Relaxed structures: Ni2CuAl

In Ni2CuAl, every Ni atom was replaced by Co or Ag. Each began in the structure of Ni2CuAl, and the atoms and the lattice relaxed within its symmetry.

Ni2CuAl (P4/mmm), relaxed in PBEsol (our DFT code):
{"group": "P4/mmm", "cell": {"a": 3.646, "c": 3.354}, "sites": [["Al", "1c", 0.5, 0.5, 0], ["Cu", "1a", 0, 0, 0], ["Ni", "2e", 0, 0.5, 0.5]]}

Ni2CuAl (P4/mmm), relaxed in WC (Quantum ESPRESSO):
{"group": "P4/mmm", "cell": {"a": 3.647, "c": 3.36}, "sites": [["Al", "1c", 0.5, 0.5, 0], ["Cu", "1a", 0, 0, 0], ["Ni", "2e", 0, 0.5, 0.5]]}

Ni2CuAl (P4/mmm), relaxed in SCAN+rVV10 (VASP):
{"group": "P4/mmm", "cell": {"a": 3.645, "c": 3.294}, "sites": [["Al", "1c", 0.5, 0.5, 0], ["Cu", "1a", 0, 0, 0], ["Ni", "2e", 0, 0.5, 0.5]]}

Ni2CuAl (P4/mmm), relaxed in HSE06 (our DFT code):
{"group": "P4/mmm", "cell": {"a": 3.722, "c": 3.262}, "sites": [["Al", "1c", 0.5, 0.5, 0], ["Cu", "1a", 0, 0, 0], ["Ni", "2e", 0, 0.5, 0.5]]}

Ni2CuAl (P4/mmm), relaxed in HISS (our DFT code):
{"group": "P4/mmm", "cell": {"a": 3.729, "c": 3.214}, "sites": [["Al", "1c", 0.5, 0.5, 0], ["Cu", "1a", 0, 0, 0], ["Ni", "2e", 0, 0.5, 0.5]]}

Co2CuAl (P4/mmm), spin-polarized, relaxed in PBEsol (our DFT code):
{"group": "P4/mmm", "cell": {"a": 3.572, "c": 3.496}, "sites": [["Al", "1c", 0.5, 0.5, 0], ["Co", "2e", 0, 0.5, 0.5], ["Cu", "1a", 0, 0, 0]]}

Co2CuAl (P4/mmm), spin-polarized, relaxed in r2SCAN (our DFT code) (doubtful):
{"group": "P4/mmm", "cell": {"a": 3.5, "c": 3.804}, "sites": [["Al", "1c", 0.5, 0.5, 0], ["Co", "2e", 0, 0.5, 0.5], ["Cu", "1a", 0, 0, 0]]}

Ag2CuAl (P4/mmm), unstable to distortion according to a learned potential, relaxed in PBEsol (our DFT code):
{"group": "P4/mmm", "cell": {"a": 3.945, "c": 3.817}, "sites": [["Ag", "2e", 0, 0.5, 0.5], ["Al", "1c", 0.5, 0.5, 0], ["Cu", "1a", 0, 0, 0]]}

Ag2CuAl (P4/mmm), unstable to distortion according to a learned potential, relaxed in WC (Quantum ESPRESSO):
{"group": "P4/mmm", "cell": {"a": 3.952, "c": 3.82}, "sites": [["Ag", "2e", 0, 0.5, 0.5], ["Al", "1c", 0.5, 0.5, 0], ["Cu", "1a", 0, 0, 0]]}

Ag2CuAl (P4/mmm), unstable to distortion according to a learned potential, relaxed in SCAN+rVV10 (VASP):
{"group": "P4/mmm", "cell": {"a": 3.954, "c": 3.784}, "sites": [["Ag", "2e", 0, 0.5, 0.5], ["Al", "1c", 0.5, 0.5, 0], ["Cu", "1a", 0, 0, 0]]}

Ag2CuAl (P4/mmm), unstable to distortion according to a learned potential, relaxed in r2SCAN (our DFT code):
{"group": "P4/mmm", "cell": {"a": 3.963, "c": 3.86}, "sites": [["Ag", "2e", 0, 0.5, 0.5], ["Al", "1c", 0.5, 0.5, 0], ["Cu", "1a", 0, 0, 0]]}

Ag2CuAl (P4/mmm), unstable to distortion according to a learned potential, relaxed in HSE06 (our DFT code) (doubtful: it relaxed to a cell whose proportions differ from the given one's by over 8%):
{"group": "P4/mmm", "cell": {"a": 4.151, "c": 3.59}, "sites": [["Ag", "2e", 0, 0.5, 0.5], ["Al", "1c", 0.5, 0.5, 0], ["Cu", "1a", 0, 0, 0]]}

Ag2CuAl (P4/mmm), unstable to distortion according to a learned potential, relaxed in HISS (our DFT code) (doubtful: it relaxed to a cell whose proportions differ from the given one's by over 8%):
{"group": "P4/mmm", "cell": {"a": 4.154, "c": 3.575}, "sites": [["Ag", "2e", 0, 0.5, 0.5], ["Al", "1c", 0.5, 0.5, 0], ["Cu", "1a", 0, 0, 0]]}

Ag2CuAl (P4/mmm), held on the lattice of Ni2CuAl, relaxed in PBEsol (our DFT code):
{"group": "P4/mmm", "cell": {"a": 3.646, "c": 3.354}, "sites": [["Ag", "2e", 0, 0.5, 0.5], ["Al", "1c", 0.5, 0.5, 0], ["Cu", "1a", 0, 0, 0]]}

Ag2CuAl (P4/mmm), held on the lattice of Ni2CuAl, relaxed in r2SCAN (our DFT code):
{"group": "P4/mmm", "cell": {"a": 3.667, "c": 3.333}, "sites": [["Ag", "2e", 0, 0.5, 0.5], ["Al", "1c", 0.5, 0.5, 0], ["Cu", "1a", 0, 0, 0]]}

Ag2CuAl (P4/mmm), held on the lattice of Ni2CuAl, relaxed in HSE06 (our DFT code):
{"group": "P4/mmm", "cell": {"a": 3.722, "c": 3.262}, "sites": [["Ag", "2e", 0, 0.5, 0.5], ["Al", "1c", 0.5, 0.5, 0], ["Cu", "1a", 0, 0, 0]]}

Ag2CuAl (P4/mmm), held on the lattice of Ni2CuAl, relaxed in HISS (our DFT code):
{"group": "P4/mmm", "cell": {"a": 3.729, "c": 3.214}, "sites": [["Ag", "2e", 0, 0.5, 0.5], ["Al", "1c", 0.5, 0.5, 0], ["Cu", "1a", 0, 0, 0]]}
